Relaxed structures: CuIrAl

One point defect at a time was put into CuIrAl: Al vacancy; Ir vacancy; C interstitial. The perfect cell has 24 atoms. Its lattice was held, and the atoms relaxed.

A neutral Al vacancy in CuIrAl (Pmmm), 24-atom cell, relaxed in PBEsol (VASP):
{"group": "Immm", "cell": {"a": 8.207, "b": 8.448, "c": 11.124}, "sites": [["Al", "2b", 0, 0.5, 0.5], ["Al", "2c", 0, 0, 0.5], ["Al", "2d", 0, 0.5, 0], ["Al", "4i", 0, 0, 0.2467], ["Al", "4j", 0, 0.5, 0.2554], ["Cu", "8k", 0.25, 0.25, 0.25], ["Cu", "8n", 0.2482, 0.2516, 0], ["Ir", "8m", 0.2479, 0, 0.1179], ["Ir", "8m", 0.2498, 0, 0.374]]}

A neutral Ir vacancy in CuIrAl (Pmmm), 24-atom cell, relaxed in PBEsol (VASP):
{"group": "Immm", "cell": {"a": 8.207, "b": 8.448, "c": 11.124}, "sites": [["Al", "8m", 0.2429, 0, 0.1237], ["Al", "8m", 0.2494, 0.5, 0.1248], ["Cu", "8l", 0, 0.2431, 0.1234], ["Cu", "8l", 0, 0.2514, 0.3725], ["Ir", "2b", 0, 0.5, 0.5], ["Ir", "2c", 0, 0, 0.5], ["Ir", "2d", 0, 0.5, 0], ["Ir", "4i", 0, 0, 0.2495], ["Ir", "4j", 0, 0.5, 0.2494]]}

A neutral C interstitial in CuIrAl (Pmmm), 24-atom cell, relaxed in PBEsol (VASP):
25
Lattice="-5.5621 -4.2239 -4.1035 5.5621 4.2239 -4.1035 5.5621 -4.2239 4.1035" pbc="T T T"
Al 1.377 -0.02 -6.252
Cu -1.47 -2.092 -4.284
Ir -0.024 -4.115 -4.183
Cu 1.497 -2.092 -4.201
Cu 4.037 -2.092 -4.17
Ir -0.024 -0.068 -4.183
Ir 2.754 0.246 -4.196
Cu 4.511 2.132 -4.174
Al 4.208 -4.155 -2.158
Al 4.208 -0.029 -2.158
Al -1.385 -4.488 -2.136
Al 1.391 -3.813 -2.143
Al 1.391 -0.37 -2.143
Al 6.939 0.061 -2.149
Cu 1.542 -6.316 -0.312
Ir 0.047 -8.292 -0.113
Ir 0.047 -4.339 -0.113
Ir 2.795 -4.161 -0.101
Cu 1.394 -2.092 -0.058
Cu 4.226 -2.092 -0.117
C 8.157 -2.092 -0.129
Ir 8.316 -0.205 -0.092
Ir 2.795 -0.022 -0.101
Cu 6.522 -2.092 0.981
Al 4.177 -3.919 1.968
